Relaxed structures: CaNbSi2O7

One point defect at a time was put into CaNbSi2O7: O vacancy (site 1 of 4); O interstitial; H interstitial. The perfect cell has 33 atoms. Its lattice was held, and the atoms relaxed.

CaNbSi2O7 (C2), relaxed in r2SCAN+SOC:
{"group": "C2", "cell": {"a": 6.798, "b": 8.606, "c": 4.631, "beta": 100.57}, "sites": [["Ca", "2a", 0, 0.0011, 0], ["Nb", "2a", 0, 0.6132, 0], ["O", "2b", 0, 0.2265, 0.5], ["O", "4c", 0.126, 0.796, 0.2805], ["O", "4c", 0.1866, 0.4491, 0.2359], ["O", "4c", 0.229, 0.6478, 0.7924], ["Si", "4c", 0.2129, 0.2875, 0.4181]]}

A neutral O vacancy (site 1 of 4) in CaNbSi2O7 (C2), 33-atom cell, relaxed in r2SCAN:
{"group": "C2", "cell": {"a": 12.45, "b": 8.61, "c": 7.493, "beta": 95.56}, "sites": [["Ca", "2a", 0, 0.0002, 0], ["Ca", "4c", 0.1729, 0.5031, 0.6729], ["Nb", "2a", 0, 0.3838, 0], ["Nb", "4c", 0.1743, 0.8838, 0.6629], ["O", "4c", 0.0143, 0.5505, 0.2047], ["O", "4c", 0.0271, 0.8515, 0.7491], ["O", "4c", 0.0421, 0.2063, 0.1915], ["O", "4c", 0.1174, 0.7052, 0.4863], ["O", "4c", 0.1448, 0.0464, 0.4695], ["O", "4c", 0.1468, 0.3511, 0.9168], ["O", "4c", 0.1599, 0.7798, 0.1598], ["O", "4c", 0.1775, 0.3453, 0.4322], ["O", "4c", 0.1918, 0.0514, 0.8616], ["O", "4c", 0.2227, 0.7062, 0.8444], ["Si", "4c", 0.0644, 0.7142, 0.2805], ["Si", "4c", 0.082, 0.2092, 0.4058], ["Si", "4c", 0.2383, 0.2143, 0.9445]]}

A neutral O vacancy (site 1 of 4) in CaNbSi2O7 (C2), 33-atom cell, relaxed in PBEsol:
{"group": "C2", "cell": {"a": 12.501, "b": 8.596, "c": 7.452, "beta": 95.57}, "sites": [["Ca", "2a", 0, 0.9997, 0], ["Ca", "4c", 0.1756, 0.5023, 0.673], ["Nb", "2a", 0, 0.3838, 0], ["Nb", "4c", 0.174, 0.8833, 0.663], ["O", "4c", 0.0157, 0.5485, 0.2024], ["O", "4c", 0.027, 0.8517, 0.7513], ["O", "4c", 0.0424, 0.2085, 0.1886], ["O", "4c", 0.1169, 0.7043, 0.4893], ["O", "4c", 0.1434, 0.0451, 0.4702], ["O", "4c", 0.1467, 0.3521, 0.9147], ["O", "4c", 0.1605, 0.7816, 0.1614], ["O", "4c", 0.1779, 0.3453, 0.4334], ["O", "4c", 0.1918, 0.05, 0.8605], ["O", "4c", 0.2231, 0.7068, 0.843], ["Si", "4c", 0.0643, 0.714, 0.2808], ["Si", "4c", 0.0815, 0.2102, 0.4064], ["Si", "4c", 0.2379, 0.2147, 0.9435]]}

A neutral O vacancy (site 1 of 4) in CaNbSi2O7 (C2), 33-atom cell, relaxed in r2SCAN+SOC:
{"group": "C2", "cell": {"a": 12.454, "b": 8.606, "c": 7.491, "beta": 95.6}, "sites": [["Ca", "2a", 0, 0.9998, 0], ["Ca", "4c", 0.173, 0.5028, 0.6729], ["Nb", "2a", 0, 0.3839, 0], ["Nb", "4c", 0.1742, 0.8839, 0.6629], ["O", "4c", 0.0144, 0.5505, 0.2045], ["O", "4c", 0.0269, 0.8516, 0.749], ["O", "4c", 0.0421, 0.2062, 0.1913], ["O", "4c", 0.1176, 0.7051, 0.4863], ["O", "4c", 0.1448, 0.0462, 0.4692], ["O", "4c", 0.1469, 0.3511, 0.9167], ["O", "4c", 0.1599, 0.78, 0.1598], ["O", "4c", 0.1772, 0.3452, 0.4325], ["O", "4c", 0.192, 0.0514, 0.8616], ["O", "4c", 0.2226, 0.7063, 0.8443], ["Si", "4c", 0.0645, 0.7143, 0.2805], ["Si", "4c", 0.0819, 0.2091, 0.4056], ["Si", "4c", 0.2384, 0.2144, 0.9446]]}

A neutral O interstitial in CaNbSi2O7 (C2), 33-atom cell, relaxed in r2SCAN:
34
Lattice="-5.9463 0 -4.5587 -4.2486 -4.3051 4.5498 -4.2486 4.3051 4.5498" pbc="T T T"
O -7.347 -1.749 -1.241
O -4.437 -0.486 -0.917
O -8.444 1.296 -0.944
Nb -10.195 1.032 -0.003
Ca -6.829 -0.057 0.133
Nb -3.472 0.923 0.054
O -8.475 -2.944 0.79
O -5.196 1.402 0.859
O -9.205 -0.408 1.103
O -2.585 -0.461 1.189
O -9.556 2.485 1.243
O -6.096 -1.899 1.351
O -7.267 3.56 1.635
Si -9.084 -1.87 1.839
Si -5.865 2.604 1.864
Si -2.307 -1.862 2.015
O -10.575 -2.459 2.205
O -3.768 -2.494 2.477
O -7.156 1.485 2.466
Si -8.507 2.522 2.537
Si -12.058 -1.873 2.592
Si -5.284 -1.926 2.752
O -8.217 -1.88 3.212
O -4.919 2.531 3.242
O -11.906 -0.461 3.41
O -5.203 -0.485 3.508
O -9.341 1.349 3.578
O -5.916 -3.098 3.713
Ca -7.525 0.044 4.315
Ca -14.236 0.013 4.363
Nb -10.848 0.79 4.685
O -9.433 -0.353 5.475
O -5.969 1.315 5.506
O -6.993 -1.819 5.803

A neutral O interstitial in CaNbSi2O7 (C2), 33-atom cell, relaxed in PBEsol:
34
Lattice="-5.9162 0 -4.5307 -4.264 -4.2979 4.5701 -4.264 4.2979 4.5701" pbc="T T T"
O -7.312 -1.758 -1.19
O -4.418 -0.473 -0.908
O -8.42 1.288 -0.891
Nb -3.464 0.925 0.076
Ca -6.824 -0.057 0.172
O -8.472 -2.939 0.818
O -5.197 1.395 0.87
O -9.196 -0.392 1.143
O -2.607 -0.455 1.217
O -9.567 2.481 1.276
O -6.104 -1.892 1.378
O -7.27 3.562 1.651
Si -9.074 -1.863 1.88
Si -5.866 2.6 1.878
Si -2.313 -1.867 2.032
O -10.567 -2.454 2.264
O -3.775 -2.503 2.513
O -7.154 1.476 2.494
Si -8.509 2.517 2.576
Si -12.054 -1.871 2.656
Si -5.297 -1.928 2.79
O -8.196 -1.874 3.255
O -4.914 2.51 3.267
O -5.213 -0.477 3.547
O -11.914 -0.444 3.466
O -9.337 1.347 3.626
O -5.917 -3.11 3.758
Ca -14.211 0.007 4.398
Ca -7.542 0.046 4.351
Nb -4.269 1.033 4.571
Nb -10.86 0.798 4.732
O -9.44 -0.345 5.518
O -5.997 1.307 5.529
O -7.024 -1.817 5.832

A neutral O interstitial in CaNbSi2O7 (C2), 33-atom cell, relaxed in r2SCAN+SOC:
34
Lattice="-5.9464 0 -4.5553 -4.2513 -4.3031 4.5498 -4.2513 4.3031 4.5498" pbc="T T T"
O -7.349 -1.75 -1.236
O -4.44 -0.486 -0.915
O -8.445 1.295 -0.941
Nb -10.198 1.031 0.001
Ca -6.83 -0.056 0.134
Nb -3.472 0.924 0.055
O -8.478 -2.944 0.792
O -5.197 1.401 0.863
O -9.207 -0.408 1.105
O -2.583 -0.461 1.189
O -9.559 2.486 1.245
O -6.099 -1.898 1.351
O -7.268 3.56 1.638
Si -9.087 -1.87 1.841
Si -5.868 2.602 1.865
Si -2.308 -1.862 2.016
O -10.579 -2.458 2.206
O -3.77 -2.493 2.477
O -7.159 1.484 2.468
Si -8.511 2.521 2.54
Si -12.061 -1.873 2.595
Si -5.286 -1.925 2.752
O -8.22 -1.879 3.214
O -4.922 2.531 3.244
O -11.909 -0.46 3.414
O -5.205 -0.484 3.508
O -9.346 1.347 3.578
O -5.919 -3.096 3.714
Ca -7.529 0.044 4.317
Ca -14.245 0.013 4.37
Nb -10.853 0.789 4.686
O -9.438 -0.353 5.474
O -5.972 1.313 5.508
O -6.998 -1.817 5.803

A neutral H interstitial in CaNbSi2O7 (C2), 33-atom cell, relaxed in r2SCAN:
34
Lattice="-5.9463 0 -4.5587 -4.2486 -4.3051 4.5498 -4.2486 4.3051 4.5498" pbc="T T T"
Ca -5.968 -0.011 -4.468
O -7.405 -1.736 -1.231
O -4.322 -0.311 -1.175
O -8.534 1.205 -0.933
Nb -3.384 1.006 0.015
Ca -6.881 0.029 0.139
Nb -10.232 0.978 0.078
O -8.577 -3.002 0.917
O -5.11 1.274 0.96
O -9.129 -0.426 1.109
O -2.352 -0.39 1.129
O -6.212 -1.761 1.312
O -9.62 2.496 1.385
Si -9.123 -1.84 1.922
Si -5.696 2.48 1.91
Si -2.327 -1.785 1.962
O -7.219 1.94 2.201
O -10.65 -2.299 2.372
O -3.829 -2.296 2.356
Si -12.195 -1.841 2.732
Si -5.36 -1.801 2.672
Si -8.683 2.517 2.703
H -10.647 0.434 2.876
O -8.261 -1.766 3.293
O -4.9 2.545 3.305
O -5.362 -0.41 3.517
O -5.908 -3.009 3.651
O -12.327 -0.555 3.719
O -9.124 1.509 3.883
Nb -11.029 0.923 4.472
Ca -7.629 0.015 4.566
O -6.033 1.331 5.517
O -9.992 -0.435 5.602
O -7.041 -1.742 5.888

A neutral H interstitial in CaNbSi2O7 (C2), 33-atom cell, relaxed in PBEsol:
34
Lattice="-5.9162 0 -4.5307 -4.264 -4.2979 4.5701 -4.264 4.2979 4.5701" pbc="T T T"
Ca -5.928 -0.014 -4.455
O -7.362 -1.708 -1.184
O -4.24 -0.308 -1.18
O -8.521 1.202 -0.88
Nb -3.373 0.999 0.027
Nb -10.23 0.98 0.124
Ca -6.921 0.032 0.226
O -8.576 -2.993 0.945
O -5.112 1.247 0.963
O -2.355 -0.372 1.136
O -9.139 -0.412 1.156
O -6.218 -1.761 1.342
O -9.63 2.492 1.417
Si -5.692 2.462 1.918
Si -9.124 -1.838 1.967
Si -2.322 -1.774 1.978
O -7.221 1.9 2.202
O -10.65 -2.305 2.425
O -3.826 -2.287 2.391
Si -5.363 -1.797 2.709
Si -8.676 2.503 2.734
Si -12.195 -1.838 2.797
H -10.651 0.442 2.912
O -8.246 -1.765 3.339
O -4.906 2.523 3.332
O -5.373 -0.393 3.556
O -5.898 -3.004 3.698
O -12.331 -0.541 3.78
O -9.121 1.514 3.936
Nb -11.036 0.934 4.527
Ca -7.652 0.013 4.616
O -6.066 1.331 5.541
O -9.997 -0.434 5.641
O -7.082 -1.75 5.917

A neutral H interstitial in CaNbSi2O7 (C2), 33-atom cell, relaxed in r2SCAN+SOC:
34
Lattice="-5.9464 0 -4.5553 -4.2513 -4.3031 4.5498 -4.2513 4.3031 4.5498" pbc="T T T"
Ca -5.968 -0.009 -4.466
O -7.406 -1.737 -1.229
O -4.326 -0.309 -1.171
O -8.534 1.204 -0.93
Nb -3.386 1.006 0.016
Ca -6.881 0.029 0.138
Nb -10.234 0.976 0.082
O -8.58 -3.002 0.921
O -5.113 1.273 0.962
O -9.129 -0.425 1.111
O -2.355 -0.389 1.13
O -6.215 -1.761 1.314
O -9.622 2.495 1.387
Si -9.126 -1.839 1.925
Si -5.698 2.479 1.912
Si -2.329 -1.785 1.962
O -7.222 1.941 2.205
O -10.655 -2.296 2.374
O -3.832 -2.296 2.356
Si -12.199 -1.839 2.735
Si -5.362 -1.801 2.673
Si -8.687 2.517 2.705
H -10.647 0.428 2.88
O -8.265 -1.764 3.296
O -4.901 2.544 3.307
O -5.363 -0.41 3.518
O -5.911 -3.008 3.652
O -12.333 -0.553 3.72
O -9.127 1.51 3.886
Nb -11.034 0.922 4.475
Ca -7.632 0.016 4.566
O -6.037 1.331 5.516
O -9.997 -0.436 5.603
O -7.046 -1.741 5.888
